Crystal record: Mn4CoNiCu2Sb4 (I-42m)

Mn4CoNiCu2Sb4 was derived from Mn2CoCuSb2 (P-4m2; itself made from CuMnSb by substitution) by replacing 50% of the Co by Ni in an ordered pattern.

Method
We optimised the atoms and lattice with plane-wave PBEsol in VASP, keeping the symmetry. We then ran MS2 (VASP) on the result. For comparison we relaxed it with the machine-learned potential MACE-MPA-0.

Computing times, on virtual CPUs of a shared server
Method | k-points | One run
PBEsol (VASP) | 6×6×6 | 3.8 min on 8 CPUs
MS2 (VASP) | 6×6×6 | 11 min on 16 CPUs
MACE-MPA-0 | n/a | under 1 s on 1 CPU
One run is the wall time to compute the 12-atom cell from scratch, at fixed geometry with those k-points, plus any analysis of its bands, orbitals and charges, which differs between methods.

The density of states is a broadened average over interpolated bands, and can be 20% or more from the value at the Fermi level itself. The formation energy's elemental references include antiferromagnetic fcc Mn. The spins were started parallel, and another order may lie lower.

Structure
The crystal is tetragonal (I-42m). Its primitive cell in POSCAR format:
Mn4CoNiCu2Sb4
1.0
-4.1523 0 -4.1523
4.1523 0 -4.1523
0 -5.919 4.1523
Mn Ni Co Cu Sb
4 1 1 2 4
Direct
0.8686 0.8726 0.2412
0.3726 0.3686 0.2412
0.6274 0.1274 0.7588
0.1314 0.6314 0.7588
0 0.5 0
0.5 0 0
0.25 0.25 0.5
0.75 0.75 0.5
0.1309 0.1276 0.7585
0.6276 0.6309 0.7585
0.3724 0.8724 0.2415
0.8691 0.3691 0.2415

Properties
Property | PBEsol | MACE-MPA-0 | MS2
Formation energy (eV/atom) | −0.011 | −0.086 | n/a
Spin moment per atom (μB) | 1.40 | n/a | 1.42
Volume per atom (Å³) | 17.01 | 17.90 | n/a
Bulk modulus (GPa) | n/a | 82 | n/a
Density of states within 0.4 eV of E_F (states/eV per atom) | 0.34 | n/a | 0.27

It has no band gap in PBEsol.

Stability
At 0 K, MACE-MPA-0 finds no imaginary vibration in a supercell of 48 atoms. Its PBEsol energy of mixing from Mn2CoCuSb2 and Mn2NiCuSb2 in the P-4m2 structure is −4 meV/atom.